Relaxed structures: Y2PdAuAl4

One point defect at a time was put into Y2PdAuAl4: Y-on-Al antisite (5-fold site); Y vacancy (next to 10 Al, 2 Au, 3 Pd and 2 Y); Y-on-Pd antisite. The perfect cell has 32 atoms. Its lattice was held, and the atoms relaxed.

A neutral Y-on-Al antisite (5-fold site) in Y2PdAuAl4 (Amm2), 32-atom cell, relaxed in r2SCAN:
32
Lattice="-6.8305 4.3625 0 6.8305 4.3625 0 0 0 -10.2608" pbc="T T T"
Y 0.018 4.363 -10.249
Y -3.375 4.363 -8.734
Y 3.457 4.363 -8.722
Al -1.294 2.201 -8.177
Al -1.294 6.524 -8.177
Al 1.345 2.182 -8.093
Al 1.345 6.543 -8.093
Pd 6.683 4.363 -7.473
Pd 0.035 4.363 -7.382
Au -3.321 2.137 -6.517
Au -3.321 6.588 -6.517
Al -2.017 4.363 -5.876
Y -4.918 4.363 -5.76
Al 2.077 4.363 -5.81
Al 4.842 4.363 -5.727
Y -0.116 2.307 -5.092
Y -0.116 6.418 -5.092
Y 3.402 2.229 -3.545
Y 3.402 6.496 -3.545
Al -1.34 4.363 -2.95
Al 5.53 4.363 -2.976
Al 1.305 4.363 -2.934
Al -5.527 4.363 -2.83
Pd -0.012 2.203 -2.21
Pd -0.012 6.523 -2.21
Au -3.406 4.363 -1.359
Au 3.423 4.363 -1.371
Al -2.037 2.178 -0.634
Al 2.046 2.186 -0.62
Al -2.037 6.547 -0.634
Al 2.046 6.539 -0.62
Y -6.815 4.363 -0.013

A neutral Y-on-Al antisite (5-fold site) in Y2PdAuAl4 (Amm2), 32-atom cell, relaxed in PBEsol:
32
Lattice="-6.7762 4.3437 0 6.7762 4.3437 0 0 0 -10.1846" pbc="T T T"
Y -3.35 4.344 -8.66
Y 3.424 4.344 -8.647
Al -1.288 2.195 -8.127
Al -1.288 6.493 -8.127
Al 1.34 2.167 -8.038
Al 1.34 6.52 -8.038
Pd 6.631 4.344 -7.423
Pd 0.036 4.344 -7.334
Au -3.294 2.127 -6.463
Au -3.294 6.561 -6.463
Al -1.996 4.344 -5.806
Y -4.876 4.344 -5.711
Al 2.05 4.344 -5.745
Al 4.805 4.344 -5.671
Y -0.111 2.285 -5.066
Y -0.111 6.402 -5.066
Y 3.372 2.212 -3.512
Y 3.372 6.475 -3.512
Al -1.334 4.344 -2.953
Al 5.475 4.344 -2.96
Al 1.301 4.344 -2.936
Al -5.48 4.344 -2.818
Pd -0.007 2.192 -2.204
Pd -0.007 6.496 -2.204
Au 3.391 4.344 -1.355
Au -3.374 4.344 -1.343
Al -2.013 2.166 -0.621
Al 2.024 2.175 -0.6
Al -2.013 6.521 -0.621
Al 2.024 6.512 -0.6
Y -6.762 4.344 -0.02
Y 0.017 4.344 -0.001

A neutral Y vacancy (next to 10 Al, 2 Au, 3 Pd and 2 Y) in Y2PdAuAl4 (Amm2), 32-atom cell, relaxed in r2SCAN:
{"group": "Cmm2", "cell": {"a": 8.725, "b": 13.661, "c": 10.261}, "sites": [["Al", "4e", 0, 0.0955, 0.7285], ["Al", "4e", 0, 0.1508, 0.4309], ["Al", "4e", 0, 0.3515, 0.4352], ["Al", "4e", 0, 0.4045, 0.7056], ["Al", "8f", 0.2339, 0.1445, 0.9402], ["Al", "8f", 0.2466, 0.0962, 0.2109], ["Au", "4c", 0.25, 0.25, 0.3674], ["Au", "4e", 0, 0.2572, 0.8652], ["Pd", "2a", 0, 0, 0.2778], ["Pd", "2b", 0, 0.5, 0.2794], ["Pd", "4d", 0.2493, 0.5, 0.7802], ["Y", "2b", 0, 0.5, 0.9957], ["Y", "4c", 0.25, 0.25, 0.6548], ["Y", "4d", 0.2457, 0, 0.4991], ["Y", "4e", 0, 0.2541, 0.1484]]}

A neutral Y vacancy (next to 10 Al, 2 Au, 3 Pd and 2 Y) in Y2PdAuAl4 (Amm2), 32-atom cell, relaxed in PBEsol:
{"group": "Cmm2", "cell": {"a": 8.687, "b": 13.552, "c": 10.185}, "sites": [["Al", "4e", 0, 0.0962, 0.7235], ["Al", "4e", 0, 0.15, 0.4347], ["Al", "4e", 0, 0.3517, 0.4366], ["Al", "4e", 0, 0.4041, 0.7042], ["Al", "8f", 0.2325, 0.1436, 0.9414], ["Al", "8f", 0.2468, 0.0966, 0.21], ["Au", "4c", 0.25, 0.25, 0.3684], ["Au", "4e", 0, 0.2575, 0.8661], ["Pd", "2a", 0, 0, 0.2772], ["Pd", "2b", 0, 0.5, 0.2782], ["Pd", "4d", 0.2493, 0.5, 0.7789], ["Y", "2b", 0, 0.5, 0.9942], ["Y", "4c", 0.25, 0.25, 0.6562], ["Y", "4d", 0.2467, 0, 0.4977], ["Y", "4e", 0, 0.2541, 0.1499]]}

A neutral Y-on-Pd antisite in Y2PdAuAl4 (Amm2), 32-atom cell, relaxed in r2SCAN:
{"group": "Cmm2", "cell": {"a": 8.725, "b": 13.661, "c": 10.261}, "sites": [["Al", "4e", 0, 0.0974, 0.715], ["Al", "4e", 0, 0.1628, 0.4691], ["Al", "4e", 0, 0.3531, 0.4424], ["Al", "4e", 0, 0.4027, 0.7104], ["Al", "8f", 0.2257, 0.4, 0.1927], ["Al", "8f", 0.2466, 0.3498, 0.9344], ["Au", "4c", 0.25, 0.25, 0.3619], ["Au", "4e", 0, 0.2484, 0.8686], ["Pd", "2b", 0, 0.5, 0.2858], ["Pd", "4d", 0.2497, 0, 0.7814], ["Y", "2a", 0, 0, 0.2853], ["Y", "2a", 0, 0, 0.9981], ["Y", "2b", 0, 0.5, 0.9925], ["Y", "4c", 0.25, 0.25, 0.6545], ["Y", "4d", 0.2452, 0, 0.5022], ["Y", "4e", 0, 0.2403, 0.1528]]}

A neutral Y-on-Pd antisite in Y2PdAuAl4 (Amm2), 32-atom cell, relaxed in PBEsol:
{"group": "Cmm2", "cell": {"a": 8.687, "b": 13.552, "c": 10.185}, "sites": [["Al", "4e", 0, 0.0977, 0.7147], ["Al", "4e", 0, 0.1626, 0.4679], ["Al", "4e", 0, 0.3542, 0.4427], ["Al", "4e", 0, 0.4023, 0.7091], ["Al", "8f", 0.2261, 0.3996, 0.1933], ["Al", "8f", 0.2471, 0.3504, 0.9353], ["Au", "4c", 0.25, 0.25, 0.3629], ["Au", "4e", 0, 0.2487, 0.8691], ["Pd", "2b", 0, 0.5, 0.2847], ["Pd", "4d", 0.2498, 0, 0.7805], ["Y", "2a", 0, 0, 0.2843], ["Y", "2a", 0, 0, 0.9983], ["Y", "2b", 0, 0.5, 0.9922], ["Y", "4c", 0.25, 0.25, 0.6551], ["Y", "4d", 0.244, 0, 0.501], ["Y", "4e", 0, 0.2404, 0.1534]]}
